Relaxed structures: CoSn2

Biaxial strain was applied to CoSn2 in the (001) plane. Positive strain is tensile. The atoms and the rest of the lattice relaxed, so that the only stress is the imposed one.

CoSn2 (Fm-3m), relaxed in WC (GPAW):
{"group": "Fm-3m", "cell": {"a": 6.123}, "sites": [["Co", "4a", 0, 0, 0], ["Sn", "8c", 0.25, 0.25, 0.25]]}

CoSn2 (Fm-3m), relaxed in SCAN+rVV10 (VASP):
{"group": "Fm-3m", "cell": {"a": 6.106}, "sites": [["Co", "4a", 0, 0, 0], ["Sn", "8c", 0.25, 0.25, 0.25]]}

CoSn2 (Fm-3m), relaxed in r2SCAN+rVV10+SOC (our DFT code):
{"group": "Fm-3m", "cell": {"a": 6.111}, "sites": [["Co", "4a", 0, 0, 0], ["Sn", "8c", 0.25, 0.25, 0.25]]}

CoSn2 (Fm-3m), relaxed in HSE06 (our DFT code):
{"group": "Fm-3m", "cell": {"a": 6.102}, "sites": [["Co", "4a", 0, 0, 0], ["Sn", "8c", 0.25, 0.25, 0.25]]}

CoSn2 (Fm-3m), relaxed in optB88-vdW (CP2K):
{"group": "Fm-3m", "cell": {"a": 6.306}, "sites": [["Co", "4a", 0, 0, 0], ["Sn", "8c", 0.25, 0.25, 0.25]]}

CoSn2 (Fm-3m), -1% biaxial strain in the (001) plane, relaxed in r2SCAN (our DFT code):
{"group": "I4/mmm", "cell": {"a": 4.299, "c": 6.188}, "sites": [["Co", "2a", 0, 0, 0], ["Sn", "4d", 0, 0.5, 0.25]]}

CoSn2 (Fm-3m), -1% biaxial strain in the (001) plane, relaxed in PBEsol (our DFT code):
{"group": "I4/mmm", "cell": {"a": 4.282, "c": 6.167}, "sites": [["Co", "2a", 0, 0, 0], ["Sn", "4d", 0, 0.5, 0.25]]}

CoSn2 (Fm-3m), -1% biaxial strain in the (001) plane, relaxed in WC (GPAW):
{"group": "I4/mmm", "cell": {"a": 4.287, "c": 6.174}, "sites": [["Co", "2a", 0, 0, 0], ["Sn", "4d", 0, 0.5, 0.25]]}

CoSn2 (Fm-3m), -1% biaxial strain in the (001) plane, relaxed in SCAN+rVV10 (VASP):
{"group": "I4/mmm", "cell": {"a": 4.274, "c": 6.153}, "sites": [["Co", "2a", 0, 0, 0], ["Sn", "4d", 0, 0.5, 0.25]]}

CoSn2 (Fm-3m), -1% biaxial strain in the (001) plane, relaxed in r2SCAN+rVV10+SOC (our DFT code):
{"group": "I4/mmm", "cell": {"a": 4.278, "c": 6.161}, "sites": [["Co", "2a", 0, 0, 0], ["Sn", "4d", 0, 0.5, 0.25]]}

CoSn2 (Fm-3m), -1% biaxial strain in the (001) plane, relaxed in HSE06 (our DFT code):
{"group": "I4/mmm", "cell": {"a": 4.272, "c": 6.149}, "sites": [["Co", "2a", 0, 0, 0], ["Sn", "4d", 0, 0.5, 0.25]]}

CoSn2 (Fm-3m), -1% biaxial strain in the (001) plane, relaxed in optB88-vdW (CP2K):
{"group": "I4/mmm", "cell": {"a": 4.414, "c": 6.354}, "sites": [["Co", "2a", 0, 0, 0], ["Sn", "4d", 0, 0.5, 0.25]]}

CoSn2 (Fm-3m), -0.5% biaxial strain in the (001) plane, relaxed in r2SCAN (our DFT code):
{"group": "I4/mmm", "cell": {"a": 4.32, "c": 6.164}, "sites": [["Co", "2a", 0, 0, 0], ["Sn", "4d", 0, 0.5, 0.25]]}

CoSn2 (Fm-3m), -0.5% biaxial strain in the (001) plane, relaxed in PBEsol (our DFT code):
{"group": "I4/mmm", "cell": {"a": 4.303, "c": 6.141}, "sites": [["Co", "2a", 0, 0, 0], ["Sn", "4d", 0, 0.5, 0.25]]}

CoSn2 (Fm-3m), -0.5% biaxial strain in the (001) plane, relaxed in WC (GPAW):
{"group": "I4/mmm", "cell": {"a": 4.308, "c": 6.148}, "sites": [["Co", "2a", 0, 0, 0], ["Sn", "4d", 0, 0.5, 0.25]]}

CoSn2 (Fm-3m), -0.5% biaxial strain in the (001) plane, relaxed in SCAN+rVV10 (VASP):
{"group": "I4/mmm", "cell": {"a": 4.296, "c": 6.129}, "sites": [["Co", "2a", 0, 0, 0], ["Sn", "4d", 0, 0.5, 0.25]]}

CoSn2 (Fm-3m), -0.5% biaxial strain in the (001) plane, relaxed in r2SCAN+rVV10+SOC (our DFT code):
{"group": "I4/mmm", "cell": {"a": 4.3, "c": 6.136}, "sites": [["Co", "2a", 0, 0, 0], ["Sn", "4d", 0, 0.5, 0.25]]}

CoSn2 (Fm-3m), -0.5% biaxial strain in the (001) plane, relaxed in HSE06 (our DFT code):
{"group": "I4/mmm", "cell": {"a": 4.293, "c": 6.125}, "sites": [["Co", "2a", 0, 0, 0], ["Sn", "4d", 0, 0.5, 0.25]]}

CoSn2 (Fm-3m), -0.5% biaxial strain in the (001) plane, relaxed in optB88-vdW (CP2K):
{"group": "I4/mmm", "cell": {"a": 4.437, "c": 6.33}, "sites": [["Co", "2a", 0, 0, 0], ["Sn", "4d", 0, 0.5, 0.25]]}

CoSn2 (Fm-3m), +0.5% biaxial strain in the (001) plane, relaxed in r2SCAN (our DFT code):
{"group": "I4/mmm", "cell": {"a": 4.364, "c": 6.118}, "sites": [["Co", "2a", 0, 0, 0], ["Sn", "4d", 0, 0.5, 0.25]]}

CoSn2 (Fm-3m), +0.5% biaxial strain in the (001) plane, relaxed in PBEsol (our DFT code):
{"group": "I4/mmm", "cell": {"a": 4.347, "c": 6.093}, "sites": [["Co", "2a", 0, 0, 0], ["Sn", "4d", 0, 0.5, 0.25]]}

CoSn2 (Fm-3m), +0.5% biaxial strain in the (001) plane, relaxed in WC (GPAW):
{"group": "I4/mmm", "cell": {"a": 4.352, "c": 6.1}, "sites": [["Co", "2a", 0, 0, 0], ["Sn", "4d", 0, 0.5, 0.25]]}

CoSn2 (Fm-3m), +0.5% biaxial strain in the (001) plane, relaxed in SCAN+rVV10 (VASP):
{"group": "I4/mmm", "cell": {"a": 4.339, "c": 6.084}, "sites": [["Co", "2a", 0, 0, 0], ["Sn", "4d", 0, 0.5, 0.25]]}

CoSn2 (Fm-3m), +0.5% biaxial strain in the (001) plane, relaxed in r2SCAN+rVV10+SOC (our DFT code):
{"group": "I4/mmm", "cell": {"a": 4.343, "c": 6.088}, "sites": [["Co", "2a", 0, 0, 0], ["Sn", "4d", 0, 0.5, 0.25]]}

CoSn2 (Fm-3m), +0.5% biaxial strain in the (001) plane, relaxed in HSE06 (our DFT code):
{"group": "I4/mmm", "cell": {"a": 4.336, "c": 6.081}, "sites": [["Co", "2a", 0, 0, 0], ["Sn", "4d", 0, 0.5, 0.25]]}

CoSn2 (Fm-3m), +0.5% biaxial strain in the (001) plane, relaxed in optB88-vdW (CP2K):
{"group": "I4/mmm", "cell": {"a": 4.481, "c": 6.283}, "sites": [["Co", "2a", 0, 0, 0], ["Sn", "4d", 0, 0.5, 0.25]]}

CoSn2 (Fm-3m), +1% biaxial strain in the (001) plane, relaxed in r2SCAN (our DFT code):
{"group": "I4/mmm", "cell": {"a": 4.385, "c": 6.098}, "sites": [["Co", "2a", 0, 0, 0], ["Sn", "4d", 0, 0.5, 0.25]]}

CoSn2 (Fm-3m), +1% biaxial strain in the (001) plane, relaxed in PBEsol (our DFT code):
{"group": "I4/mmm", "cell": {"a": 4.368, "c": 6.072}, "sites": [["Co", "2a", 0, 0, 0], ["Sn", "4d", 0, 0.5, 0.25]]}

CoSn2 (Fm-3m), +1% biaxial strain in the (001) plane, relaxed in WC (GPAW):
{"group": "I4/mmm", "cell": {"a": 4.373, "c": 6.078}, "sites": [["Co", "2a", 0, 0, 0], ["Sn", "4d", 0, 0.5, 0.25]]}

CoSn2 (Fm-3m), +1% biaxial strain in the (001) plane, relaxed in SCAN+rVV10 (VASP):
{"group": "I4/mmm", "cell": {"a": 4.361, "c": 6.064}, "sites": [["Co", "2a", 0, 0, 0], ["Sn", "4d", 0, 0.5, 0.25]]}

CoSn2 (Fm-3m), +1% biaxial strain in the (001) plane, relaxed in r2SCAN+rVV10+SOC (our DFT code):
{"group": "I4/mmm", "cell": {"a": 4.365, "c": 6.066}, "sites": [["Co", "2a", 0, 0, 0], ["Sn", "4d", 0, 0.5, 0.25]]}

CoSn2 (Fm-3m), +1% biaxial strain in the (001) plane, relaxed in HSE06 (our DFT code):
{"group": "I4/mmm", "cell": {"a": 4.358, "c": 6.061}, "sites": [["Co", "2a", 0, 0, 0], ["Sn", "4d", 0, 0.5, 0.25]]}

CoSn2 (Fm-3m), +1% biaxial strain in the (001) plane, relaxed in optB88-vdW (CP2K):
{"group": "I4/mmm", "cell": {"a": 4.503, "c": 6.262}, "sites": [["Co", "2a", 0, 0, 0], ["Sn", "4d", 0, 0.5, 0.25]]}

CoSn2 (Fm-3m), +1% biaxial strain in the (001) plane, other dimensions held, relaxed in r2SCAN (our DFT code):
{"group": "I4/mmm", "cell": {"a": 4.385, "c": 6.141}, "sites": [["Co", "2a", 0, 0, 0], ["Sn", "4d", 0, 0.5, 0.25]]}

CoSn2 (Fm-3m), +1% biaxial strain in the (001) plane, other dimensions held, relaxed in PBEsol (our DFT code):
{"group": "I4/mmm", "cell": {"a": 4.368, "c": 6.117}, "sites": [["Co", "2a", 0, 0, 0], ["Sn", "4d", 0, 0.5, 0.25]]}

CoSn2 (Fm-3m), +1% biaxial strain in the (001) plane, other dimensions held, relaxed in WC (GPAW):
{"group": "I4/mmm", "cell": {"a": 4.373, "c": 6.123}, "sites": [["Co", "2a", 0, 0, 0], ["Sn", "4d", 0, 0.5, 0.25]]}

CoSn2 (Fm-3m), +1% biaxial strain in the (001) plane, other dimensions held, relaxed in SCAN+rVV10 (VASP):
{"group": "I4/mmm", "cell": {"a": 4.361, "c": 6.106}, "sites": [["Co", "2a", 0, 0, 0], ["Sn", "4d", 0, 0.5, 0.25]]}

CoSn2 (Fm-3m), +1% biaxial strain in the (001) plane, other dimensions held, relaxed in r2SCAN+rVV10+SOC (our DFT code):
{"group": "I4/mmm", "cell": {"a": 4.365, "c": 6.111}, "sites": [["Co", "2a", 0, 0, 0], ["Sn", "4d", 0, 0.5, 0.25]]}

CoSn2 (Fm-3m), +1% biaxial strain in the (001) plane, other dimensions held, relaxed in HSE06 (our DFT code):
{"group": "I4/mmm", "cell": {"a": 4.358, "c": 6.102}, "sites": [["Co", "2a", 0, 0, 0], ["Sn", "4d", 0, 0.5, 0.25]]}

CoSn2 (Fm-3m), +1% biaxial strain in the (001) plane, other dimensions held, relaxed in optB88-vdW (CP2K):
{"group": "I4/mmm", "cell": {"a": 4.503, "c": 6.306}, "sites": [["Co", "2a", 0, 0, 0], ["Sn", "4d", 0, 0.5, 0.25]]}
